Relaxed structures: Nb3Rh

In Nb3Rh, a fraction x of the Rh atoms was replaced by Pd. Every composition used one cell of 8 atoms with 2 of these sites, and the atoms and the lattice relaxed.

Nb3Rh (Pm-3n), relaxed in optPBE-vdW (VASP):
{"group": "Pm-3n", "cell": {"a": 5.171}, "sites": [["Nb", "6c", 0, 0.5, 0.25], ["Rh", "2a", 0, 0, 0]]}

Nb6PdRh (Pm-3), relaxed in r2SCAN (VASP):
{"group": "Pm-3", "cell": {"a": 5.158}, "sites": [["Nb", "6f", 0, 0.5, 0.2516], ["Pd", "1a", 0, 0, 0], ["Rh", "1b", 0.5, 0.5, 0.5]]}

Nb6PdRh (Pm-3), relaxed in PBEsol (VASP):
{"group": "Pm-3", "cell": {"a": 5.115}, "sites": [["Nb", "6f", 0, 0.5, 0.2519], ["Pd", "1a", 0, 0, 0], ["Rh", "1b", 0.5, 0.5, 0.5]]}

Nb6PdRh (Pm-3), relaxed in optPBE-vdW (VASP):
{"group": "Pm-3", "cell": {"a": 5.184}, "sites": [["Nb", "6f", 0, 0.5, 0.2517], ["Pd", "1a", 0, 0, 0], ["Rh", "1b", 0.5, 0.5, 0.5]]}

Nb6PdRh (Pm-3), relaxed in LDA (GPAW):
{"group": "Pm-3", "cell": {"a": 5.076}, "sites": [["Nb", "6f", 0, 0.5, 0.2521], ["Pd", "1a", 0, 0, 0], ["Rh", "1b", 0.5, 0.5, 0.5]]}
